Relaxed structures: Pd4NiCuGa2

In Pd4NiCuGa2, every Pd atom was replaced by Zn or Pt. Each began in the structure of Pd4NiCuGa2, and the atoms and the lattice relaxed within its symmetry.

Pd4NiCuGa2 (P4/mmm), unstable to distortion according to a learned potential, relaxed in PBEsol:
{"group": "P4/mmm", "cell": {"a": 4.33, "c": 5.703}, "sites": [["Cu", "1d", 0.5, 0.5, 0.5], ["Ga", "1b", 0, 0, 0.5], ["Ga", "1c", 0.5, 0.5, 0], ["Ni", "1a", 0, 0, 0], ["Pd", "4i", 0, 0.5, 0.2483]]}

Pd4NiCuGa2 (P4/mmm), unstable to distortion according to a learned potential, relaxed in HSEsol:
{"group": "P4/mmm", "cell": {"a": 4.305, "c": 5.705}, "sites": [["Cu", "1d", 0.5, 0.5, 0.5], ["Ga", "1b", 0, 0, 0.5], ["Ga", "1c", 0.5, 0.5, 0], ["Ni", "1a", 0, 0, 0], ["Pd", "4i", 0, 0.5, 0.2478]]}

Pd4NiCuGa2 (P4/mmm), unstable to distortion according to a learned potential, relaxed in HSE06:
{"group": "P4/mmm", "cell": {"a": 4.354, "c": 5.761}, "sites": [["Cu", "1d", 0.5, 0.5, 0.5], ["Ga", "1b", 0, 0, 0.5], ["Ga", "1c", 0.5, 0.5, 0], ["Ni", "1a", 0, 0, 0], ["Pd", "4i", 0, 0.5, 0.2477]]}

Zn4NiCuGa2 (P4/mmm), unstable to distortion according to a learned potential, relaxed in PBEsol:
{"group": "P4/mmm", "cell": {"a": 4.656, "c": 5.061}, "sites": [["Cu", "1d", 0.5, 0.5, 0.5], ["Ga", "1b", 0, 0, 0.5], ["Ga", "1c", 0.5, 0.5, 0], ["Ni", "1a", 0, 0, 0], ["Zn", "4i", 0, 0.5, 0.248]]}

Zn4NiCuGa2 (P4/mmm), unstable to distortion according to a learned potential, relaxed in HSEsol:
{"group": "P4/mmm", "cell": {"a": 4.608, "c": 5.151}, "sites": [["Cu", "1d", 0.5, 0.5, 0.5], ["Ga", "1b", 0, 0, 0.5], ["Ga", "1c", 0.5, 0.5, 0], ["Ni", "1a", 0, 0, 0], ["Zn", "4i", 0, 0.5, 0.2466]]}

Zn4NiCuGa2 (P4/mmm), unstable to distortion according to a learned potential, relaxed in HSE06:
{"group": "P4/mmm", "cell": {"a": 4.68, "c": 5.213}, "sites": [["Cu", "1d", 0.5, 0.5, 0.5], ["Ga", "1b", 0, 0, 0.5], ["Ga", "1c", 0.5, 0.5, 0], ["Ni", "1a", 0, 0, 0], ["Zn", "4i", 0, 0.5, 0.2465]]}

Pt4NiCuGa2 (P4/mmm), unstable to distortion according to a learned potential, relaxed in PBEsol:
{"group": "P4/mmm", "cell": {"a": 4.4, "c": 5.649}, "sites": [["Cu", "1d", 0.5, 0.5, 0.5], ["Ga", "1b", 0, 0, 0.5], ["Ga", "1c", 0.5, 0.5, 0], ["Ni", "1a", 0, 0, 0], ["Pt", "4i", 0, 0.5, 0.2477]]}

Pt4NiCuGa2 (P4/mmm), unstable to distortion according to a learned potential, relaxed in HSEsol:
{"group": "P4/mmm", "cell": {"a": 4.352, "c": 5.688}, "sites": [["Cu", "1d", 0.5, 0.5, 0.5], ["Ga", "1b", 0, 0, 0.5], ["Ga", "1c", 0.5, 0.5, 0], ["Ni", "1a", 0, 0, 0], ["Pt", "4i", 0, 0.5, 0.247]]}

Pt4NiCuGa2 (P4/mmm), unstable to distortion according to a learned potential, relaxed in HSE06:
{"group": "P4/mmm", "cell": {"a": 4.396, "c": 5.727}, "sites": [["Cu", "1d", 0.5, 0.5, 0.5], ["Ga", "1b", 0, 0, 0.5], ["Ga", "1c", 0.5, 0.5, 0], ["Ni", "1a", 0, 0, 0], ["Pt", "4i", 0, 0.5, 0.2469]]}
